Relaxed structures: Ta3TiSi8

The amount of As in Ta3TiSi8 was varied, by putting it in place of one Si atom (next to 5 Si, 3 Ta and 2 Ti) in cells of 24 and 12 atoms. In each cell the atoms and the lattice relaxed.

As substituting for Si (next to 5 Si, 3 Ta and 2 Ti) in Ta3TiSi8 (C222), 6.25% As, relaxed in r2SCAN (VASP):
24
Lattice="4.7734 -4.2529 -4.2991 4.7795 4.2529 4.3059 4.7795 -4.2529 4.3059" pbc="T T T"
Si 5.958 -3.432 -2.173
Ta 3.581 -2.137 -2.149
Si 7.152 -5.549 -0.012
Ta 9.538 -4.256 0.018
Si 7.099 -2.959 -0.037
Si 4.789 -1.296 0.021
Ta 7.173 -0.008 0.004
Si 5.95 -5.137 2.158
Si 10.77 -5.137 2.156
As 8.36 -3.328 2.157
Ti 5.977 -2.123 2.156
Ti 10.744 -2.123 2.158
Si 3.584 -0.879 2.154
Si 8.36 -0.799 2.157
Si 5.983 0.821 2.182
Ta 3.584 2.118 2.154
Ta 7.182 -4.256 4.296
Si 4.796 -2.954 4.277
Si 7.148 -1.279 4.293
Ta 9.547 -0.008 4.31
Si 7.151 1.299 4.337
Si 4.799 2.974 4.32
Si 9.622 -2.959 4.351
Si 8.363 0.877 6.46

As substituting for Si (next to 5 Si, 3 Ta and 2 Ti) in Ta3TiSi8 (C222), 6.25% As, relaxed in PBEsol (VASP):
24
Lattice="4.7565 -4.1705 -4.3254 4.7628 4.1705 4.3325 4.7628 -4.1705 4.3325" pbc="T T T"
Si 5.937 -3.397 -2.184
Si 7.123 -5.473 -0.017
Ta 9.505 -4.171 0.018
Si 7.074 -2.868 -0.034
Si 4.776 -1.302 0.026
Ta 7.148 -0.007 0.005
Ta 8.331 -6.254 2.171
Si 5.925 -5.001 2.174
Si 10.736 -5.001 2.168
As 8.331 -3.303 2.171
Ti 5.958 -2.088 2.171
Ti 10.704 -2.088 2.17
Si 3.571 -0.83 2.167
Si 8.331 -0.76 2.171
Si 5.962 0.774 2.193
Ta 3.571 2.075 2.167
Ta 7.157 -4.171 4.324
Si 4.779 -2.865 4.304
Si 7.123 -1.287 4.317
Ta 9.514 -0.007 4.336
Si 4.782 2.883 4.349
Si 9.588 -2.868 4.375
Si 7.126 1.305 4.363
Si 8.334 0.829 6.5

As substituting for Si (next to 5 Si, 3 Ta and 2 Ti) in Ta3TiSi8 (C222), 12.5% As, relaxed in r2SCAN (VASP):
12
Lattice="-4.7756 0 -0.0114 0.0103 4.3207 4.2939 -0.0103 4.3207 -4.2939" pbc="T T T"
Ti -3.587 2.18 -2.156
Si -3.587 5.141 -2.156
Si -1.199 3.501 -2.15
Ta -1.199 6.442 -2.15
Si -4.71 1.303 0.013
Si -2.398 3.038 -0.015
Ta -0.012 4.309 0.016
Si -2.454 5.624 -0.03
Si -4.765 7.359 -0.002
Si -3.577 3.358 2.138
As -1.189 5.287 2.144
Ta -2.365 4.309 4.272

As substituting for Si (next to 5 Si, 3 Ta and 2 Ti) in Ta3TiSi8 (C222), 12.5% As, relaxed in PBEsol (VASP):
12
Lattice="-4.7631 0 -0.0102 0.0091 4.2121 4.328 -0.0091 4.2121 -4.328" pbc="T T T"
Ti -3.577 2.108 -2.172
Si -1.195 3.441 -2.167
Si -3.577 4.98 -2.172
Ta -1.195 6.3 -2.167
Si -4.699 1.312 0.018
Si -2.395 2.919 -0.022
Ta -0.011 4.201 0.014
Si -2.446 5.524 -0.033
Si -4.75 7.131 0.007
Si -3.568 3.322 2.156
As -1.186 5.104 2.161
Ta -2.362 4.201 4.309
